Crystal record: Pt4Bi7Sb (R3)

The starting structure is that of PtBi2 (Pa-3), with 1/8 of the Bi replaced by Sb in one ordered arrangement.

Method
Structure relaxed by PBE in the program VASP. Also run on that structure: r2SCAN (VASP). Relaxed separately: the machine-learned potential SevenNet-l3i5.

Computing times, on virtual CPUs of a shared server
Method | k-points | One run
PBE (VASP) | 5×5×5 | 5.2 min on 2 CPUs
r2SCAN (VASP) | 5×5×5 | 4.6 min on 8 CPUs
SevenNet-l3i5 | n/a | 1 s on 1 CPU
One run is the wall time to compute the 12-atom cell from scratch, at fixed geometry with those k-points, plus any analysis of its bands, orbitals and charges, which differs between methods.

The density of states is a broadened average over interpolated bands, and can be 20% or more from the value at the Fermi level itself. The k-mesh alone can make changes of about 3% in the density of states, so its trend here is hardly resolved.

Structure
Trigonal, R3 (No. 146, hexagonal axes), with a = 9.538 Å, c = 11.959 Å
Sb 3a (0, 0, 0.1257)
Pt 9b (0.3240, 0.1622, 0.1657), 3a (0, 0, 0.5014)
Bi 9b (0.0789, 0.4202, 0.2917), 9b (0.3253, 0.4146, 0.0425), 3a (0, 0, 0.8730)

Properties
Property | PBE | SevenNet-l3i5 | r2SCAN
Formation energy (eV/atom) | −0.258 | −0.268 | n/a
Volume per atom (Å³) | 26.17 | 26.16 | n/a
Bulk modulus (GPa) | n/a | 87 | n/a
Density of states within 0.4 eV of E_F (states/eV per atom) | 0.39 | n/a | 0.34

It has no band gap in PBE, and the states at the Fermi level are mainly Bi p and Pt d.

Stability
At 0 K, SevenNet-l3i5 finds no imaginary vibration at the zone centre.